Monoclinic AgCuGa2Te3Se from first principles

AgCuGa2Te3Se was modelled from AgCuGa2Te4 (I-4) by replacing 25% of the Te by Se in an ordered pattern, then rearranging the Ga and Ag atoms into a pattern of space group Pc.

Structure relaxed by r2SCAN in our DFT code. Also run on that structure: the hybrid HSE06 (our DFT code). Relaxed separately: PBEsol (our DFT code).

Computing times, on virtual CPUs of a shared AMD EPYC server
Method | k-points | One run
r2SCAN (our DFT code) | 4×4×3 | 2.6 min on 2 CPUs
r2SCAN (VASP) | 4×4×3 | not given
PBEsol (our DFT code) | 4×4×3 | 2.2 min on 1 CPU
r2SCAN+SOC (our DFT code) | 4×4×3 | 2.9 min on 6 CPUs
r2SCAN0 (VASP) | 2×2×2 | not given
HSE06 (our DFT code) | 2×2×2 | 87 s on 2 CPUs
One run is the wall time to compute the 16-atom cell from scratch, at fixed geometry with those k-points, plus any analysis of its bands, orbitals and charges, which differs between methods.

Spin-orbit coupling is left out of the properties listed below, though the crystal holds Te.

data_AgCuGa2Te3Se
_symmetry_space_group_name_H-M 'Pc'
_symmetry_Int_Tables_number 7
_cell_length_a 7.397
_cell_length_b 8.584
_cell_length_c 8.493
_cell_angle_alpha 90
_cell_angle_beta 124.8
_cell_angle_gamma 90
loop_
_atom_site_label
_atom_site_fract_x
_atom_site_fract_y
_atom_site_fract_z
Cu1 0.4869 0.2433 0.4833
Ga1 0.0279 0.0098 0.0158
Ag1 0.9993 0.4865 0.0003
Ga2 0.4924 0.2534 0.0086
Se1 0.262 0.2388 0.1348
Te1 0.7532 0.0054 0.6287
Te2 0.7142 0.5065 0.1082
Te3 0.2588 0.2452 0.6271

Band gap (eV): r2SCAN gives 0.00, HSE06 gives 0.35, PBEsol gives 0.00
Formation energy (eV/atom): r2SCAN gives −0.347, PBEsol gives −0.238
Volume per atom (Å³): r2SCAN gives 27.68, PBEsol gives 27.00
Bulk modulus (GPa): PBEsol gives 53
Shear modulus (GPa): PBEsol gives 20
Debye temperature from elasticity (K): PBEsol gives 205

It has no band gap in r2SCAN. r2SCAN0 typically makes a semiconductor's gap 0.7 eV too wide. The hybrid r2SCAN0 in the program VASP disagrees on the band gap, giving 1.19 eV.

At 0 K, PBEsol finds no imaginary vibration at the zone centre. In r2SCAN another ordering, of space group P1, lies 30 meV/atom lower.